Relaxed structures: Fe5Co2Pt

Biaxial strain was applied to Fe5Co2Pt in the (0001) plane. Positive strain is tensile. The atoms and the rest of the lattice relaxed, so that the only stress is the imposed one.

Fe5Co2Pt (R3m), spin-polarized, relaxed in PBEsol:
{"group": "R3m", "cell": {"a": 4.037, "c": 19.894}, "sites": [["Co", "3a", 0, 0, 0.0036], ["Co", "3a", 0, 0, 0.3757], ["Fe", "3a", 0, 0, 0.1239], ["Fe", "3a", 0, 0, 0.2566], ["Fe", "3a", 0, 0, 0.4949], ["Fe", "3a", 0, 0, 0.6251], ["Fe", "3a", 0, 0, 0.7459], ["Pt", "3a", 0, 0, 0.8743]]}

Fe5Co2Pt (R3m), +1.5% biaxial strain in the (0001) plane, spin-polarized, relaxed in PBEsol:
{"group": "R3m", "cell": {"a": 4.098, "c": 19.714}, "sites": [["Co", "3a", 0, 0, 0.0041], ["Co", "3a", 0, 0, 0.3756], ["Fe", "3a", 0, 0, 0.1241], ["Fe", "3a", 0, 0, 0.2557], ["Fe", "3a", 0, 0, 0.4955], ["Fe", "3a", 0, 0, 0.6248], ["Fe", "3a", 0, 0, 0.7458], ["Pt", "3a", 0, 0, 0.8744]]}

Fe5Co2Pt (R3m), +1.5% biaxial strain in the (0001) plane, spin-polarized, relaxed in r2SCAN:
{"group": "R3m", "cell": {"a": 4.151, "c": 20.007}, "sites": [["Co", "3a", 0, 0, 0.6252], ["Co", "3a", 0, 0, 0.996], ["Fe", "3a", 0, 0, 0.2531], ["Fe", "3a", 0, 0, 0.3736], ["Fe", "3a", 0, 0, 0.5039], ["Fe", "3a", 0, 0, 0.7457], ["Fe", "3a", 0, 0, 0.8773], ["Pt", "3a", 0, 0, 0.1252]]}

Fe5Co2Pt (R3m), +1.5% biaxial strain in the (0001) plane, spin-polarized, relaxed in HSE06:
{"group": "R3m", "cell": {"a": 4.196, "c": 20.399}, "sites": [["Co", "3a", 0, 0, 0.0038], ["Co", "3a", 0, 0, 0.3743], ["Fe", "3a", 0, 0, 0.1218], ["Fe", "3a", 0, 0, 0.2533], ["Fe", "3a", 0, 0, 0.4959], ["Fe", "3a", 0, 0, 0.628], ["Fe", "3a", 0, 0, 0.7478], ["Pt", "3a", 0, 0, 0.8751]]}

Fe5Co2Pt (R3m), +3% biaxial strain in the (0001) plane, spin-polarized, relaxed in PBEsol:
{"group": "R3m", "cell": {"a": 4.159, "c": 19.557}, "sites": [["Co", "3a", 0, 0, 0.6245], ["Co", "3a", 0, 0, 0.9955], ["Fe", "3a", 0, 0, 0.2543], ["Fe", "3a", 0, 0, 0.3754], ["Fe", "3a", 0, 0, 0.5039], ["Fe", "3a", 0, 0, 0.7452], ["Fe", "3a", 0, 0, 0.8757], ["Pt", "3a", 0, 0, 0.1255]]}

Fe5Co2Pt (R3m), +3% biaxial strain in the (0001) plane, spin-polarized, relaxed in r2SCAN:
{"group": "R3m", "cell": {"a": 4.212, "c": 19.861}, "sites": [["Co", "3a", 0, 0, 0.6253], ["Co", "3a", 0, 0, 0.9958], ["Fe", "3a", 0, 0, 0.2531], ["Fe", "3a", 0, 0, 0.374], ["Fe", "3a", 0, 0, 0.5034], ["Fe", "3a", 0, 0, 0.7462], ["Fe", "3a", 0, 0, 0.877], ["Pt", "3a", 0, 0, 0.1252]]}

Fe5Co2Pt (R3m), +3% biaxial strain in the (0001) plane, spin-polarized, relaxed in HSE06:
{"group": "R3m", "cell": {"a": 4.258, "c": 20.262}, "sites": [["Co", "3a", 0, 0, 0.0039], ["Co", "3a", 0, 0, 0.3743], ["Fe", "3a", 0, 0, 0.1219], ["Fe", "3a", 0, 0, 0.253], ["Fe", "3a", 0, 0, 0.4964], ["Fe", "3a", 0, 0, 0.6276], ["Fe", "3a", 0, 0, 0.7479], ["Pt", "3a", 0, 0, 0.875]]}

Fe5Co2Pt (R3m), +4.5% biaxial strain in the (0001) plane, spin-polarized, relaxed in PBEsol:
{"group": "R3m", "cell": {"a": 4.219, "c": 19.418}, "sites": [["Co", "3a", 0, 0, 0.6247], ["Co", "3a", 0, 0, 0.9951], ["Fe", "3a", 0, 0, 0.2544], ["Fe", "3a", 0, 0, 0.3756], ["Fe", "3a", 0, 0, 0.5035], ["Fe", "3a", 0, 0, 0.7459], ["Fe", "3a", 0, 0, 0.8755], ["Pt", "3a", 0, 0, 0.1254]]}

Fe5Co2Pt (R3m), +4.5% biaxial strain in the (0001) plane, spin-polarized, relaxed in r2SCAN:
{"group": "R3m", "cell": {"a": 4.274, "c": 19.736}, "sites": [["Co", "3a", 0, 0, 0.6253], ["Co", "3a", 0, 0, 0.9956], ["Fe", "3a", 0, 0, 0.2531], ["Fe", "3a", 0, 0, 0.3744], ["Fe", "3a", 0, 0, 0.503], ["Fe", "3a", 0, 0, 0.7468], ["Fe", "3a", 0, 0, 0.8767], ["Pt", "3a", 0, 0, 0.1251]]}

Fe5Co2Pt (R3m), +4.5% biaxial strain in the (0001) plane, spin-polarized, relaxed in HSE06:
{"group": "R3m", "cell": {"a": 4.32, "c": 20.141}, "sites": [["Co", "3a", 0, 0, 0.6259], ["Co", "3a", 0, 0, 0.9959], ["Fe", "3a", 0, 0, 0.252], ["Fe", "3a", 0, 0, 0.3728], ["Fe", "3a", 0, 0, 0.5032], ["Fe", "3a", 0, 0, 0.7474], ["Fe", "3a", 0, 0, 0.8779], ["Pt", "3a", 0, 0, 0.1249]]}

Fe5Co2Pt (R3m), +4.5% biaxial strain in the (0001) plane, other dimensions held, spin-polarized, relaxed in PBEsol:
{"group": "R3m", "cell": {"a": 4.219, "c": 19.894}, "sites": [["Co", "3a", 0, 0, 0.6246], ["Co", "3a", 0, 0, 0.9955], ["Fe", "3a", 0, 0, 0.254], ["Fe", "3a", 0, 0, 0.375], ["Fe", "3a", 0, 0, 0.5038], ["Fe", "3a", 0, 0, 0.7454], ["Fe", "3a", 0, 0, 0.8762], ["Pt", "3a", 0, 0, 0.1255]]}

Fe5Co2Pt (R3m), +4.5% biaxial strain in the (0001) plane, other dimensions held, spin-polarized, relaxed in r2SCAN:
{"group": "R3m", "cell": {"a": 4.274, "c": 20.189}, "sites": [["Co", "3a", 0, 0, 0.6253], ["Co", "3a", 0, 0, 0.9959], ["Fe", "3a", 0, 0, 0.2528], ["Fe", "3a", 0, 0, 0.3736], ["Fe", "3a", 0, 0, 0.5033], ["Fe", "3a", 0, 0, 0.7464], ["Fe", "3a", 0, 0, 0.8775], ["Pt", "3a", 0, 0, 0.1252]]}

Fe5Co2Pt (R3m), +4.5% biaxial strain in the (0001) plane, other dimensions held, spin-polarized, relaxed in HSE06:
{"group": "R3m", "cell": {"a": 4.32, "c": 20.561}, "sites": [["Co", "3a", 0, 0, 0.6259], ["Co", "3a", 0, 0, 0.9962], ["Fe", "3a", 0, 0, 0.2518], ["Fe", "3a", 0, 0, 0.372], ["Fe", "3a", 0, 0, 0.5036], ["Fe", "3a", 0, 0, 0.7471], ["Fe", "3a", 0, 0, 0.8784], ["Pt", "3a", 0, 0, 0.125]]}
